Computed properties of NaCu2Br3 (Cmcm)

This crystal was derived from CsCu2I3 (Cmcm) by replacing I by Br, then replacing Cs by Na.

Method
r2SCAN: meta-GGA DFT (VASP), gave the structure
HSEsol: hybrid DFT (VASP), at the r2SCAN geometry
PBEsol: plane-wave DFT (VASP), relaxed for itself

Computing times, on virtual CPUs of a shared server
Method | k-points | One run
r2SCAN (VASP) | 4×4×5 | not given
r2SCAN (GPAW) | 4×4×5 | 6.9 min on 8 CPUs
PBEsol (VASP) | 4×4×5 | not given
r2SCAN (GPAW, second run) | 4×4×5 | 7.1 min on 8 CPUs
HSEsol (VASP) | 2×2×3 | not given
One run is the wall time to compute the 12-atom cell from scratch, at fixed geometry with those k-points, plus any analysis of its bands, orbitals and charges, which differs between methods.

An atom moved by 0.9 Å as the cell relaxed, so its bonds may not be those that it was built with. The formation energy's elemental references include the Br2 molecule.

Structure
{"space_group": "Cmcm (No. 63)", "abc_angstrom": [9.569, 13.041, 5.009], "angles": [90, 90, 90], "sites": [["Cu", "8e", 0.1423, 0, 0], ["Br", "4c", 0, 0.1291, 0.75], ["Br", "8g", 0.3105, 0.1112, 0.25], ["Na", "4c", 0, 0.4006, 0.25]]}

Properties
Property | r2SCAN | HSEsol | PBEsol
Band gap (eV) | 1.89 | 2.92 | 1.36
Formation energy (eV/atom) | −0.860 | n/a | −0.743
Volume per atom (Å³) | 26.05 | n/a | 25.12
Harmonic-mean electron mass (m_e) | 0.355 | n/a | 0.313
Harmonic-mean hole mass (m_e) | n/a | n/a | 1.79

In r2SCAN the gap is direct; the valence edge is mainly Cu d and Br p; the conduction edge is mainly Cu s and Br s. Local-orbital AM05 in the program SIESTA disagrees on the harmonic-mean hole mass, giving 2.41 m_e.

Stability
At 0 K, local-orbital AM05 in the program SIESTA finds it unstable, with imaginary vibration at the zone centre (down to 54i cm⁻¹).